Relaxed structures: Lu

Superlattices of Lu and Zr were built with (0001) interfaces. Each has n planes of Lu and then n of Zr, and n was varied. Each stands free: its atoms and lattice relaxed, so the two kinds of layer share one in-plane lattice. The two pure crystals are given unstrained, in the same structure.

LuZr (P-6m2), 1 + 1 superlattice, relaxed in PBE (VASP):
{"group": "P-6m2", "cell": {"a": 3.363, "c": 5.277}, "sites": [["Lu", "1d", "1/3", "2/3", 0.5], ["Zr", "1a", 0, 0, 0]]}

LuZr (P-6m2), 1 + 1 superlattice, relaxed in r2SCAN+rVV10 (VASP):
{"group": "P-6m2", "cell": {"a": 3.354, "c": 5.232}, "sites": [["Lu", "1d", "1/3", "2/3", 0.5], ["Zr", "1a", 0, 0, 0]]}

LuZr (P-3m1), 2 + 2 superlattice, relaxed in PBE (VASP):
{"group": "P-3m1", "cell": {"a": 3.36, "c": 10.614}, "sites": [["Lu", "2d", "1/3", "2/3", 0.3649], ["Zr", "2d", "1/3", "2/3", 0.8832]]}

LuZr (P-6m2), 3 + 3 superlattice, relaxed in PBE (VASP):
{"group": "P-6m2", "cell": {"a": 3.359, "c": 15.937}, "sites": [["Lu", "1b", 0, 0, 0.5], ["Lu", "2h", "1/3", "2/3", 0.3222], ["Zr", "1c", "1/3", "2/3", 0], ["Zr", "2g", 0, 0, 0.1563]]}

LuZr (P-3m1), 4 + 4 superlattice, relaxed in PBE (VASP):
{"group": "P-3m1", "cell": {"a": 3.358, "c": 21.265}, "sites": [["Lu", "2d", "1/3", "2/3", 0.3005], ["Lu", "2d", "1/3", "2/3", 0.5657], ["Zr", "2d", "1/3", "2/3", 0.059], ["Zr", "2d", "1/3", "2/3", 0.8235]]}
